Crystal record: Na2ThBr2I4 (C2/m)

This crystal was built from Cs2ThBr2I4 (C2/m) by replacing Cs by Na.

Method
r2SCAN: meta-GGA DFT (our DFT code), gave the structure
HSE06: hybrid DFT (our DFT code), at the r2SCAN geometry
PBEsol: plane-wave DFT (our DFT code), relaxed for itself

Computing times, on virtual CPUs of a shared AMD EPYC server
Method | k-points | One run
r2SCAN (our DFT code) | 4×4×4 | 79 s on 1 CPU
PBEsol (our DFT code) | 4×4×4 | 49 s on 1 CPU
r2SCAN+D3(BJ)-ATM+SOC (our DFT code) | 4×4×4 | 42 s on 4 CPUs
TASK (VASP) | 4×4×4 | not given
HSE06 (our DFT code) | 2×2×2 | 42 s on 1 CPU
DD-r2SCANH+SOC (our DFT code) | 2×2×2 | 2.1 min on 4 CPUs
One run is the wall time to compute the 9-atom cell from scratch, at fixed geometry with those k-points, plus any analysis of its bands, orbitals and charges, which differs between methods. One run of DD-r2SCANH+SOC (our DFT code) leaves out the run for its permittivity.

An atom moved by 2.1 Å as the cell relaxed, so its bonds may not be those that it was built with. The cell's proportions changed by 84% as it relaxed. A machine-learned potential finds that this structure, once disturbed, distorts and gains at least 10 meV per atom. Spin-orbit coupling is left out of the properties listed below, though the crystal holds I and Th. The formation energy's elemental references include the Br2 molecule and the I2 molecule.

Structure
The crystal is monoclinic (C2/m). Its primitive cell in fractional coordinates:
a, b, c = 8.865, 8.865, 7.724 Å; α, β, γ = 123.25°, 123.25°, 57.82°
Br 0.2101 0.2101 0.4244
Br 0.7899 0.7899 0.5756
I 0.8266 0.3311 0.8411
I 0.1734 0.6689 0.1589
I 0.6689 0.1734 0.1589
I 0.3311 0.8266 0.8411
Na 0.2278 0.2278 0.8193
Na 0.7722 0.7722 0.1807
Th 0 0 0

Properties
Method | Band gap (eV) | Formation energy (eV/atom) | Volume per atom (Å³) | Mean static permittivity
r2SCAN | 3.62 | −1.718 | 44.50 | 6.0
HSE06 | 4.16 | n/a | n/a | n/a
PBEsol | 3.21 | −1.519 | 42.15 | 6.8

In r2SCAN the gap is nearly direct; the valence edge is mainly I p; the conduction edge is mainly Th f. The hybrid DD-r2SCANH+SOC in our DFT code disagrees on the band gap, giving 5.50 eV.

Stability
At 0 K, r2SCAN finds no imaginary vibration at the zone centre, though PBEsol finds almost no stiffness against one strain.